Relaxed structures: CrRh2

The outermost plane of Rh on both faces of a (10-10) film of CrRh2 was replaced by Ru, Pd or Pt. The film has 18 atoms in its cell. They relaxed, at the in-plane lattice that an earlier step gave it.

A (10-10) film of CrRh2, about 12 Å thick, spin-polarized, relaxed in PBEsol:
18
Lattice="7.0675 0 0 0 2.6636 0 0 0 23.5672" pbc="T T F"
Rh 2.225 0 6.595
Rh 4.549 1.332 6.839
Cr 7.066 1.332 6.756
Cr 3.579 0 8.653
Rh 6.105 0 8.769
Rh 1.461 1.332 8.753
Rh 4.576 1.332 10.54
Cr 0 1.332 10.77
Rh 2.243 0 10.949
Rh 5.777 0 12.618
Cr 3.534 1.332 12.797
Rh 1.042 1.332 13.027
Rh 2.572 0 14.798
Rh 4.995 1.332 14.814
Cr 0.045 0 14.914
Rh 1.015 1.332 16.728
Cr 3.532 1.332 16.811
Rh 5.758 0 16.972

A (10-10) film of CrRh2, about 12 Å thick, spin-polarized, relaxed in r2SCAN (doubtful):
18
Lattice="7.0675 0 0 0 2.6636 0 0 0 23.5672" pbc="T T F"
Rh 2.253 0 6.472
Cr 0.012 1.332 6.504
Rh 4.547 1.332 6.736
Cr 3.566 0 8.592
Rh 6.107 0 8.625
Rh 1.455 1.332 8.68
Rh 4.57 1.332 10.485
Cr 7.061 1.332 10.743
Rh 2.233 0 10.938
Rh 5.766 0 12.629
Cr 3.527 1.332 12.824
Rh 1.037 1.332 13.082
Rh 2.573 0 14.942
Rh 4.988 1.332 14.888
Cr 0.033 0 14.976
Rh 1.014 1.332 16.831
Rh 5.787 0 17.095
Cr 3.546 1.332 17.063

A (10-10) film of CrRh2, about 12 Å thick, with Ru for the outermost Rh, spin-polarized, relaxed in PBEsol:
18
Lattice="7.0675 0 0 0 2.6636 0 0 0 23.378" pbc="T T F"
Ru 2.234 0 6.556
Cr 0 1.332 6.64
Rh 4.515 1.332 6.725
Cr 3.576 0 8.561
Rh 1.452 1.332 8.646
Rh 6.101 0 8.651
Rh 4.589 1.332 10.455
Cr 0.006 1.332 10.668
Rh 2.262 0 10.86
Rh 5.796 0 12.518
Cr 3.54 1.332 12.71
Rh 1.055 1.332 12.923
Rh 2.567 0 14.727
Rh 4.986 1.332 14.732
Cr 0.042 0 14.817
Rh 0.982 1.332 16.653
Cr 3.534 1.332 16.738
Ru 5.768 0 16.822

A (10-10) film of CrRh2, about 12 Å thick, with Ru for the outermost Rh, spin-polarized, relaxed in r2SCAN (doubtful):
18
Lattice="7.0675 0 0 0 2.6636 0 0 0 23.378" pbc="T T F"
Ru 2.253 0 6.432
Cr 0.012 1.332 6.419
Rh 4.523 1.332 6.628
Cr 3.578 0 8.499
Rh 6.099 0 8.528
Rh 1.454 1.332 8.566
Rh 4.573 1.332 10.403
Cr 0.001 1.332 10.643
Rh 2.243 0 10.846
Rh 5.777 0 12.532
Cr 3.535 1.332 12.735
Rh 1.039 1.332 12.975
Rh 4.987 1.332 14.812
Cr 0.044 0 14.879
Rh 2.565 0 14.85
Rh 0.989 1.332 16.75
Ru 5.787 0 16.946
Cr 3.546 1.332 16.959

A (10-10) film of CrRh2, about 12 Å thick, with Pd for the outermost Rh, spin-polarized, relaxed in PBEsol:
18
Lattice="7.0675 0 0 0 2.6636 0 0 0 23.378" pbc="T T F"
Pd 2.238 0 6.354
Cr 7.045 1.332 6.696
Rh 4.584 1.332 6.77
Cr 3.567 0 8.554
Rh 6.108 0 8.717
Rh 1.462 1.332 8.656
Rh 4.563 1.332 10.436
Cr 0.002 1.332 10.682
Rh 2.234 0 10.856
Rh 5.768 0 12.522
Cr 3.535 1.332 12.696
Rh 1.029 1.332 12.942
Rh 2.574 0 14.661
Rh 4.996 1.332 14.722
Cr 0.033 0 14.824
Rh 1.05 1.332 16.608
Cr 3.511 1.332 16.682
Pd 5.772 0 17.024

A (10-10) film of CrRh2, about 12 Å thick, with Pd for the outermost Rh, spin-polarized, relaxed in r2SCAN (doubtful):
18
Lattice="7.0675 0 0 0 2.6636 0 0 0 23.378" pbc="T T F"
Pd 2.253 0 6.222
Cr 7.048 1.332 6.434
Rh 4.573 1.332 6.652
Cr 3.555 0 8.496
Rh 6.12 0 8.569
Rh 1.464 1.332 8.59
Rh 4.568 1.332 10.396
Cr 7.062 1.332 10.64
Rh 2.228 0 10.851
Rh 5.762 0 12.527
Cr 3.529 1.332 12.738
Rh 1.034 1.332 12.982
Rh 2.586 0 14.809
Rh 4.998 1.332 14.789
Cr 0.021 0 14.882
Rh 1.039 1.332 16.726
Cr 3.515 1.332 16.944
Pd 5.787 0 17.156

A (10-10) film of CrRh2, about 12 Å thick, with Pt for the outermost Rh, spin-polarized, relaxed in PBEsol:
18
Lattice="7.0675 0 0 0 2.6636 0 0 0 23.378" pbc="T T F"
Pt 2.239 0 6.377
Cr 0.002 1.332 6.663
Rh 4.576 1.332 6.755
Cr 3.566 0 8.557
Rh 6.103 0 8.686
Rh 1.452 1.332 8.677
Rh 4.566 1.332 10.434
Cr 7.066 1.332 10.678
Rh 2.235 0 10.86
Rh 5.769 0 12.518
Cr 3.532 1.332 12.7
Rh 1.033 1.332 12.944
Rh 2.569 0 14.692
Rh 4.986 1.332 14.701
Cr 0.032 0 14.821
Rh 1.042 1.332 16.623
Cr 3.535 1.332 16.715
Pt 5.773 0 17.001
